Computed properties of Fe3Cu (Pm-3m)

Fe3Cu was modelled from Cu (Fm-3m) by replacing 75% of the Cu by Fe in an ordered pattern.

How was it computed?
PBEsol: plane-wave DFT (VASP), gave the structure

Computing times, on virtual CPUs of a shared server
Method | k-points | One run
PBEsol (VASP) | 10×10×10 | 61 s on 1 CPU
One run is the wall time to compute the 4-atom cell from scratch, at fixed geometry with those k-points, plus any analysis of its bands, orbitals and charges, which differs between methods.

The plasma energy is the unscreened one, from the bands' slopes on the Fermi surface, which was sampled on a fine grid of its own, and not on the k-mesh. It is not the plasmon's energy, which is shifted by transitions between bands. Among metals that have been measured, Drude fits to optical data mostly come within 10% of such values for simple and noble metals. They are up to about 40% lower for transition metals and their compounds, and lower still for strongly correlated ones. Bulk Fe3Cu was computed with parallel spins. At its relaxed geometry under PBEsol, the lower of two antiparallel starts ends about 60 meV per magnetic atom higher, and no other order was tried.

What does the calculation predict?
Property | PBEsol
Formation energy (eV/atom) | 0.138
Spin moment per atom (μB) | 1.51
Volume per atom (Å³) | 10.87
Drude plasma energy (mean over directions), in eV | 5.53

It has no band gap in PBEsol, and the states at the Fermi level are mainly Fe d. The force field EAM disagrees on the volume per atom, giving 12.00 Å³.

What is known of its stability?
At 0 K, PBEsol finds no imaginary vibration at the zone centre. In PBEsol it is unstable against its elements.

Where are the atoms?
data_Fe3Cu
_symmetry_space_group_name_H-M 'Pm-3m'
_symmetry_Int_Tables_number 221
_cell_length_a 3.516
_cell_length_b 3.516
_cell_length_c 3.516
_cell_angle_alpha 90
_cell_angle_beta 90
_cell_angle_gamma 90
loop_
_atom_site_label
_atom_site_fract_x
_atom_site_fract_y
_atom_site_fract_z
Fe1 0 0 0.5
Cu1 0.5 0.5 0.5